Relaxed structures: WTiMoS6

In WTiMoS6, every W atom was replaced by Nb, Ta or Re. Each began in the structure of WTiMoS6, and the atoms and the lattice relaxed within its symmetry.

TaTiMoS6 (P3m1), relaxed in r2SCAN+rVV10:
{"group": "P3m1", "cell": {"a": 3.277, "c": 18.266}, "sites": [["Mo", "1c", "2/3", "1/3", 0.3324], ["S", "1a", 0, 0, 0.5807], ["S", "1a", 0, 0, 0.7524], ["S", "1b", "1/3", "2/3", 0.2491], ["S", "1b", "1/3", "2/3", 0.4156], ["S", "1c", "2/3", "1/3", 0.0843], ["S", "1c", "2/3", "1/3", 0.919], ["Ta", "1b", "1/3", "2/3", 0.6667], ["Ti", "1a", 0, 0, 0.0017]]}

TaTiMoS6 (P3m1), relaxed in HSE06+D3(BJ):
{"group": "P3m1", "cell": {"a": 3.222, "c": 17.495}, "sites": [["Mo", "1c", "2/3", "1/3", 0.3324], ["S", "1a", 0, 0, 0.5768], ["S", "1a", 0, 0, 0.7563], ["S", "1b", "1/3", "2/3", 0.2459], ["S", "1b", "1/3", "2/3", 0.4188], ["S", "1c", "2/3", "1/3", 0.0873], ["S", "1c", "2/3", "1/3", 0.9159], ["Ta", "1b", "1/3", "2/3", 0.6667], ["Ti", "1a", 0, 0, 0.0018]]}
